Computed properties of ZnAl2Se3S (Cm)

This crystal was derived from ZnAl2Se4 (P-42m) by replacing 25% of the Se by S in an ordered pattern.

The geometry is from r2SCAN (our DFT code, 500 eV cutoff) under symmetry constraints. Single-point runs followed with the hybrid HSE06 (VASP). Values from PBEsol (our DFT code) and LDA+U (VASP; U = 7.5 eV on Zn d) follow a separate relaxation.

Computing times, on virtual CPUs of a shared Intel Xeon server
Method | k-points | One run
r2SCAN (our DFT code) | 5×5×5 | 2 min on 1 CPU
PBEsol (our DFT code) | 5×5×5 | 64 s on 1 CPU
LDA+U (VASP) | 5×5×5 | not given
r2SCAN+D3(BJ) (our DFT code) | 5×5×5 | 59 s on 1 CPU
MN15-L (VASP) | 5×5×5 | not given
HSE06 (VASP) | 3×3×3 | not given
One run is the wall time to compute the 7-atom cell from scratch, at fixed geometry with those k-points, plus any analysis of its bands, orbitals and charges, which differs between methods.

The formation energy's elemental references include the S8 molecule.

The crystal is monoclinic (Cm). Its primitive cell in extended XYZ format, in Å:
7
Lattice="3.8243 -0.03 3.7877 3.8243 -0.03 -3.7877 -0.0441 5.5796 0" pbc="T T T"
Al 1.893 2.748 1.861
Al 1.893 2.748 -1.861
Zn 0.034 0.022 0
S 1.929 1.425 0
Se 3.817 4.184 -1.767
Se 5.605 1.277 0
Se 3.817 4.184 1.767

Al has 1 S at 2.28 and 3 Se at 2.40 to 2.41 Å; Zn has 1 S at 2.36 and 3 Se at 2.45 to 2.46 Å.

At 0 K, r2SCAN finds no imaginary vibration at the zone centre. Its r2SCAN energy of mixing from ZnAl2Se4 and ZnAl2S4 in the P-42m structure is +5 meV/atom.

Property | r2SCAN | HSE06 | PBEsol | LDA+U
Band gap (eV) | 2.66 | 3.11 | 2.08 | 2.19
Formation energy (eV/atom) | −1.034 | n/a | −0.843 | n/a
Volume per atom (Å³) | 23.09 | n/a | 22.55 | 21.74
Mean static permittivity | 8.3 | n/a | 9.2 | n/a
Bulk modulus (GPa) | n/a | n/a | 50 | n/a
Harmonic-mean electron mass (m_e) | 0.234 | n/a | 0.227 | 0.383

In r2SCAN the gap is indirect; the valence edge is mainly Se p.